Computed properties of MgHg7O8 (Cm)

MgHg7O8 was modelled from MgZn7O8 (Cm; itself made from ZnO by substitution) by replacing Zn by Hg.

VASP relaxed the cell in r2SCAN, with PBE PAW potentials (O, Mg, Hg), a 520 eV cutoff, Gaussian smearing of 0.1 eV. That geometry also served for the hybrid PBE0@PBE (GPAW). A copy was also relaxed with PBEsol (VASP).

Computing times, on virtual CPUs of a shared Intel Xeon server
Method | k-points | One run
r2SCAN (VASP) | 4×4×4 | not given
r2SCAN (GPAW) | 4×4×4 | 19 min on 8 CPUs
PBEsol (VASP) | 4×4×4 | not given
LAK (VASP) | 4×4×4 | not given
PBE0@PBE (GPAW) | 3×3×3 | 12 min on 8 CPUs
One run is the wall time to compute the 16-atom cell from scratch, at fixed geometry with those k-points, plus any analysis of its bands, orbitals and charges, which differs between methods.

A machine-learned potential finds that this structure, once disturbed, distorts and gains at least 44 meV per atom. Spin-orbit coupling is left out of the properties listed below, though the crystal holds Hg.

Band gap (eV): r2SCAN gives 0.38, PBE0@PBE gives 1.53, PBEsol gives 0.32
Formation energy (eV/atom): r2SCAN gives −0.582, PBEsol gives −0.547
Volume per atom (Å³): r2SCAN gives 16.35, PBEsol gives 16.15
Harmonic-mean electron mass (m_e): r2SCAN gives 0.434, PBEsol gives 0.591

In r2SCAN the gap is indirect; the valence edge is mainly O p and Hg d; the conduction edge is mainly O p and Hg d.

At 0 K, the machine-learned potential SevenNet-l3i5 finds it unstable, with imaginary vibration at the zone centre (down to 26i cm⁻¹).

data_MgHg7O8
_symmetry_space_group_name_H-M 'Cm'
_symmetry_Int_Tables_number 8
_cell_length_a 11.855
_cell_length_b 7.482
_cell_length_c 7.895
_cell_angle_alpha 90
_cell_angle_beta 131.67
_cell_angle_gamma 90
loop_
_atom_site_label
_atom_site_fract_x
_atom_site_fract_y
_atom_site_fract_z
O1 0.4588 0.2736 0.794
O2 0.4048 0.2183 0.1809
O3 0.2455 0 0.3002
O4 0.611 0 0.6512
O5 0.687 0 0.2454
O6 0.1438 0 0.6174
Mg1 0.4223 0 0.3316
Hg1 0.1761 0.2275 0.8515
Hg2 0.0884 0.2042 0.2101
Hg3 0.7887 0 0.6379
Hg4 0.909 0 0.3895
Hg5 0.4154 0 0.7539